Relaxed structures: In2SnGeGa2Te6

In In2SnGeGa2Te6, every Te atom was replaced by S or Se. Each began in the structure of In2SnGeGa2Te6, and the atoms and the lattice relaxed within its symmetry.

In2SnGeGa2Te6 (Amm2), relaxed in PBEsol:
{"group": "Amm2", "cell": {"a": 6.044, "b": 6.027, "c": 18.117}, "sites": [["Ga", "2a", 0, 0, 0.665], ["Ga", "2b", 0.5, 0, 0.1683], ["Ge", "2a", 0, 0, 0.3288], ["In", "2a", 0, 0, 0.9995], ["In", "2b", 0.5, 0, 0.4988], ["Sn", "2b", 0.5, 0, 0.8331], ["Te", "2a", 0, 0, 0.1714], ["Te", "2a", 0, 0, 0.501], ["Te", "2a", 0, 0, 0.8305], ["Te", "2b", 0.5, 0, 0.006], ["Te", "2b", 0.5, 0, 0.3308], ["Te", "2b", 0.5, 0, 0.667]]}

In2SnGeGa2Te6 (Amm2), relaxed in HSE06:
{"group": "Amm2", "cell": {"a": 6.021, "b": 6.058, "c": 18.847}, "sites": [["Ga", "2a", 0, 0, 0.3374], ["Ga", "2b", 0.5, 0, 0.8332], ["Ge", "2a", 0, 0, 0.6781], ["In", "2a", 0, 0, 0.0112], ["In", "2b", 0.5, 0, 0.5039], ["Sn", "2b", 0.5, 0, 0.1682], ["Te", "2a", 0, 0, 0.1684], ["Te", "2a", 0, 0, 0.4918], ["Te", "2a", 0, 0, 0.8245], ["Te", "2b", 0.5, 0, 0.3289], ["Te", "2b", 0.5, 0, 0.6643], ["Te", "2b", 0.5, 0, 0.9901]]}

In2SnGeGa2S6 (Amm2), unstable to distortion according to a learned potential, relaxed in PBEsol:
{"group": "Amm2", "cell": {"a": 5.437, "b": 5.443, "c": 16.52}, "sites": [["Ga", "2a", 0, 0, 0.3337], ["Ga", "2b", 0.5, 0, 0.8327], ["Ge", "2a", 0, 0, 0.6752], ["In", "2a", 0, 0, 0.9989], ["In", "2b", 0.5, 0, 0.4997], ["S", "2a", 0, 0, 0.1692], ["S", "2a", 0, 0, 0.4964], ["S", "2a", 0, 0, 0.8272], ["S", "2b", 0.5, 0, 0.3341], ["S", "2b", 0.5, 0, 0.6689], ["S", "2b", 0.5, 0, 0.9937], ["Sn", "2b", 0.5, 0, 0.1703]]}

In2SnGeGa2S6 (Amm2), unstable to distortion according to a learned potential, relaxed in HSE06:
{"group": "Amm2", "cell": {"a": 5.485, "b": 5.486, "c": 16.751}, "sites": [["Ga", "2a", 0, 0, 0.3339], ["Ga", "2b", 0.5, 0, 0.8336], ["Ge", "2a", 0, 0, 0.6784], ["In", "2a", 0, 0, 0.0028], ["In", "2b", 0.5, 0, 0.5005], ["S", "2a", 0, 0, 0.1688], ["S", "2a", 0, 0, 0.4922], ["S", "2a", 0, 0, 0.8249], ["S", "2b", 0.5, 0, 0.3341], ["S", "2b", 0.5, 0, 0.6648], ["S", "2b", 0.5, 0, 0.9938], ["Sn", "2b", 0.5, 0, 0.1722]]}

In2SnGeGa2Se6 (Amm2), relaxed in PBEsol:
{"group": "Amm2", "cell": {"a": 5.668, "b": 5.667, "c": 17.223}, "sites": [["Ga", "2a", 0, 0, 0.6654], ["Ga", "2b", 0.5, 0, 0.168], ["Ge", "2a", 0, 0, 0.3255], ["In", "2a", 0, 0, 0.998], ["In", "2b", 0.5, 0, 0.4999], ["Se", "2a", 0, 0, 0.1723], ["Se", "2a", 0, 0, 0.5024], ["Se", "2a", 0, 0, 0.8315], ["Se", "2b", 0.5, 0, 0.0067], ["Se", "2b", 0.5, 0, 0.3327], ["Se", "2b", 0.5, 0, 0.6662], ["Sn", "2b", 0.5, 0, 0.8316]]}

In2SnGeGa2Se6 (Amm2), relaxed in HSE06:
{"group": "Amm2", "cell": {"a": 5.714, "b": 5.699, "c": 17.564}, "sites": [["Ga", "2a", 0, 0, 0.6649], ["Ga", "2b", 0.5, 0, 0.1678], ["Ge", "2a", 0, 0, 0.3213], ["In", "2a", 0, 0, 0.9915], ["In", "2b", 0.5, 0, 0.4996], ["Se", "2a", 0, 0, 0.1751], ["Se", "2a", 0, 0, 0.5074], ["Se", "2a", 0, 0, 0.8318], ["Se", "2b", 0.5, 0, 0.008], ["Se", "2b", 0.5, 0, 0.336], ["Se", "2b", 0.5, 0, 0.6672], ["Sn", "2b", 0.5, 0, 0.8295]]}
